Trigonal Sn2HfPbO6 from first principles

This crystal was modelled from Sn2HfSiO6 (R3; itself made from SnHfO3 by substitution) by replacing Si by Pb.

Method
Structure relaxed by r2SCAN+rVV10 in the program VASP. Also run on that structure: the hybrid HSE06 (VASP) and TM (VASP). Relaxed separately: rev-vdW-DF2 (VASP).

Computing times, on virtual CPUs of a shared Intel Xeon server
Method | k-points | One run
r2SCAN+rVV10 (VASP) | 6×6×6 | 5.2 min on 2 CPUs
rev-vdW-DF2 (VASP) | 6×6×6 | 2.8 min on 4 CPUs
SCAN (VASP) | 6×6×6 | 4.5 min on 2 CPUs
TM (VASP) | 6×6×6 | 4.1 min on 2 CPUs
HSE12 (VASP) | 3×3×3 | 5.6 min on 12 CPUs
HSE06 (VASP) | 3×3×3 | 5.4 min on 12 CPUs
One run is the wall time to compute the 10-atom cell from scratch, at fixed geometry with those k-points, plus any analysis of its bands, orbitals and charges, which differs between methods. Semilocal runs correct the energies, forces and stresses of HSE12 (VASP) and HSE06 (VASP) for a coarse k-mesh, and a single run's time leaves them out.

Spin-orbit coupling is left out of the properties listed below, though the crystal holds Pb. TM is Tao and Mo's meta-GGA, which comes from an expansion of the density matrix. TM typically makes a semiconductor's gap 1.0 eV too narrow. The HSE06 k-mesh is coarse, which can put its gap about 0.05 eV off.

Structure
data_Sn2HfPbO6
_symmetry_space_group_name_H-M 'R3'
_symmetry_Int_Tables_number 146
_cell_length_a 5.431
_cell_length_b 5.431
_cell_length_c 20.438
_cell_angle_alpha 90
_cell_angle_beta 90
_cell_angle_gamma 120
loop_
_atom_site_label
_atom_site_fract_x
_atom_site_fract_y
_atom_site_fract_z
O1 0.3447 0.0131 0.0561
O2 0.0129 0.6633 0.2773
Pb1 0 0 0.3326
Sn1 0 0 0.1098
Sn2 0 0 0.8902
Hf1 0 0 0.6673

Hf has 6 O at 2.08 Å; Sn has 3 O at 2.14 Å; Pb has 6 O at 2.18 to 2.19 Å.

Properties
Property | r2SCAN+rVV10 | HSE06 | rev-vdW-DF2 | TM
Band gap (eV) | 1.16 | 1.72 | 0.93 | 1.05
Formation energy (eV/atom) | −1.965 | n/a | −1.910 | n/a
Volume per atom (Å³) | 17.40 | n/a | 17.83 | n/a
Harmonic-mean electron mass (m_e) | 1.717 | n/a | 1.890 | 1.671
Harmonic-mean hole mass (m_e) | 0.50 | n/a | 0.56 | 0.50

In r2SCAN+rVV10 the gap is indirect; the valence edge is mainly Sn s and O p; the conduction edge is mainly O p and Pb s.